Relaxed structures: ScTaO4

Biaxial strain was applied to ScTaO4 in the (010) plane. Positive strain is tensile. Indices refer to the conventional cell of the ordered crystal (Pc). The atoms and the rest of the lattice relaxed, so that the only stress is the imposed one.

ScTaO4 (Pc), relaxed in r2SCAN (VASP):
{"group": "Pc", "cell": {"a": 5.037, "b": 5.083, "c": 5.18, "beta": 99.04}, "sites": [["O", "2a", 0.083, 0.4192, 0.3413], ["O", "2a", 0.4331, 0.0119, 0.9708], ["O", "2a", 0.5397, 0.4947, 0.0199], ["O", "2a", 0.9425, 0.1016, 0.6671], ["Sc", "2a", 0.7251, 0.2087, 0.2909], ["Ta", "2a", 0.2767, 0.2902, 0.7101]]}

ScTaO4 (Pc), -2% biaxial strain in the (010) plane, relaxed in r2SCAN (VASP):
{"group": "Pc", "cell": {"a": 4.935, "b": 5.154, "c": 5.075, "beta": 99.05}, "sites": [["O", "2a", 0.0897, 0.4023, 0.3273], ["O", "2a", 0.4309, 0.0108, 0.9772], ["O", "2a", 0.5441, 0.4878, 0.012], ["O", "2a", 0.9334, 0.1192, 0.6856], ["Sc", "2a", 0.7236, 0.208, 0.289], ["Ta", "2a", 0.2783, 0.2905, 0.7088]]}

ScTaO4 (Pc), -2% biaxial strain in the (010) plane, relaxed in PBEsol (GPAW):
{"group": "Pc", "cell": {"a": 4.906, "b": 5.142, "c": 5.036, "beta": 99.31}, "sites": [["O", "2a", 0.0893, 0.3987, 0.3244], ["O", "2a", 0.4309, 0.0103, 0.9794], ["O", "2a", 0.5464, 0.4867, 0.011], ["O", "2a", 0.9315, 0.1206, 0.6877], ["Sc", "2a", 0.7225, 0.2064, 0.2895], ["Ta", "2a", 0.2793, 0.2912, 0.708]]}

ScTaO4 (Pc), -1% biaxial strain in the (010) plane, relaxed in r2SCAN (VASP):
{"group": "Pc", "cell": {"a": 4.985, "b": 5.12, "c": 5.126, "beta": 99.05}, "sites": [["O", "2a", 0.0867, 0.4097, 0.3337], ["O", "2a", 0.432, 0.0113, 0.9745], ["O", "2a", 0.542, 0.4909, 0.0153], ["O", "2a", 0.9377, 0.1113, 0.6771], ["Sc", "2a", 0.7241, 0.2083, 0.29], ["Ta", "2a", 0.2776, 0.2905, 0.7094]]}

ScTaO4 (Pc), -1% biaxial strain in the (010) plane, relaxed in PBEsol (GPAW):
{"group": "Pc", "cell": {"a": 4.956, "b": 5.107, "c": 5.087, "beta": 99.31}, "sites": [["O", "2a", 0.0865, 0.4053, 0.3304], ["O", "2a", 0.432, 0.0103, 0.9773], ["O", "2a", 0.5441, 0.4889, 0.0135], ["O", "2a", 0.9356, 0.1134, 0.68], ["Sc", "2a", 0.723, 0.2067, 0.2905], ["Ta", "2a", 0.2787, 0.2911, 0.7083]]}

ScTaO4 (Pc), +1% biaxial strain in the (010) plane, relaxed in r2SCAN (VASP):
{"group": "Pc", "cell": {"a": 5.086, "b": 5.048, "c": 5.23, "beta": 99.05}, "sites": [["O", "2a", 0.0785, 0.4304, 0.3497], ["O", "2a", 0.4349, 0.013, 0.9659], ["O", "2a", 0.5376, 0.4997, 0.0258], ["O", "2a", 0.9477, 0.0905, 0.6561], ["Sc", "2a", 0.7262, 0.2093, 0.2915], ["Ta", "2a", 0.2752, 0.2896, 0.711]]}

ScTaO4 (Pc), +1% biaxial strain in the (010) plane, relaxed in PBEsol (GPAW):
{"group": "Pc", "cell": {"a": 5.057, "b": 5.035, "c": 5.19, "beta": 99.31}, "sites": [["O", "2a", 0.0798, 0.4225, 0.3446], ["O", "2a", 0.4342, 0.0101, 0.9711], ["O", "2a", 0.5395, 0.4945, 0.0204], ["O", "2a", 0.9445, 0.0958, 0.6625], ["Sc", "2a", 0.725, 0.2072, 0.2922], ["Ta", "2a", 0.2772, 0.2905, 0.7093]]}

ScTaO4 (Pc), +2% biaxial strain in the (010) plane, relaxed in r2SCAN (VASP):
{"group": "Pc", "cell": {"a": 5.136, "b": 5.011, "c": 5.282, "beta": 99.05}, "sites": [["O", "2a", 0.0743, 0.4417, 0.3581], ["O", "2a", 0.437, 0.0143, 0.9602], ["O", "2a", 0.5357, 0.4947, 0.5331], ["O", "2a", 0.9526, 0.0794, 0.6452], ["Sc", "2a", 0.7275, 0.2102, 0.2918], ["Ta", "2a", 0.2729, 0.2886, 0.7116]]}

ScTaO4 (Pc), +2% biaxial strain in the (010) plane, relaxed in PBEsol (GPAW):
{"group": "Pc", "cell": {"a": 5.107, "b": 4.997, "c": 5.241, "beta": 99.31}, "sites": [["O", "2a", 0.0763, 0.4324, 0.3522], ["O", "2a", 0.4354, 0.01, 0.9665], ["O", "2a", 0.5371, 0.4978, 0.0253], ["O", "2a", 0.9489, 0.0863, 0.6533], ["Sc", "2a", 0.7265, 0.2077, 0.2928], ["Ta", "2a", 0.2759, 0.2899, 0.71]]}

ScTaO4 (Pc), +2% biaxial strain in the (010) plane, other dimensions held, relaxed in r2SCAN (VASP):
{"group": "Pc", "cell": {"a": 5.136, "b": 5.084, "c": 5.282, "beta": 99.05}, "sites": [["O", "2a", 0.0743, 0.4402, 0.3566], ["O", "2a", 0.4396, 0.0195, 0.9586], ["O", "2a", 0.5352, 0.4914, 0.5355], ["O", "2a", 0.9528, 0.0817, 0.6455], ["Sc", "2a", 0.7264, 0.2093, 0.2908], ["Ta", "2a", 0.2716, 0.2904, 0.713]]}

ScTaO4 (Pc), +2% biaxial strain in the (010) plane, other dimensions held, relaxed in PBEsol (GPAW):
{"group": "Pc", "cell": {"a": 5.107, "b": 5.073, "c": 5.241, "beta": 99.31}, "sites": [["O", "2a", 0.0773, 0.4301, 0.3501], ["O", "2a", 0.4369, 0.0127, 0.9654], ["O", "2a", 0.5363, 0.4986, 0.0264], ["O", "2a", 0.9484, 0.0902, 0.6551], ["Sc", "2a", 0.7258, 0.2069, 0.292], ["Ta", "2a", 0.2753, 0.2913, 0.7109]]}
